Orthorhombic Ga5P2As3 from first principles

The starting structure is that of GaAs (F-43m), with 2/5 of the As replaced by P in one ordered arrangement.

Quantum ESPRESSO relaxed the cell in PBEsol, with GBRV 1.5 ultrasoft PBEsol pseudopotentials, cutoffs of 50 Ry for the orbitals and 400 Ry for the density, and Gaussian smearing of 0.02 eV. That geometry also served for the hybrid HSE06@PBE (GPAW). A copy was also relaxed with the machine-learned potential PET-OMAD-S+D3(BJ).

Computing times, on virtual CPUs of a shared server
Method | k-points | One run
PBEsol (Quantum ESPRESSO) | 6×6×6 | not given
r2SCAN+D3(BJ) (GPAW) | 6×6×6 | 12 min on 2 CPUs
HSE06@PBE (GPAW) | 4×4×4 | 16 min on 2 CPUs
PET-OMAD-S+D3(BJ) | n/a | under 1 s on 1 CPU
One run is the wall time to compute the 10-atom cell from scratch, at fixed geometry with those k-points, plus any analysis of its bands, orbitals and charges, which differs between methods.

The formation energy's elemental references include orthorhombic P.

{"space_group": "Imm2 (No. 44)", "abc_angstrom": [3.942, 19.693, 5.566], "angles": [90, 90, 90], "sites": [["P", "4d", 0, 0.4016, 0.2508], ["Ga", "4d", 0, 0.3039, 0.0065], ["Ga", "4d", 0, 0.1001, 0.9896], ["Ga", "2b", 0, 0.5, 0.0075], ["As", "4d", 0, 0.2001, 0.2497], ["As", "2a", 0, 0, 0.2494]]}

At 0 K, PBEsol in the program VASP finds no imaginary vibration at the zone centre.

Method | Band gap (eV) | Formation energy (eV/atom) | Volume per atom (Å³) | Bulk modulus (GPa)
PBEsol | 0.91 | −0.345 | 21.61 | n/a
HSE06@PBE | 1.80 | n/a | n/a | n/a
PET-OMAD-S+D3(BJ) | n/a | −0.308 | 20.96 | 75

In PBEsol the gap is direct; the conduction edge is mainly Ga s and As s.

The measured band gap is 1.91 eV at 300 K (quoted by Dudarev et al., 2023; on samples of about this composition whose sites are disordered), while HSE06@PBE gives 1.80 eV.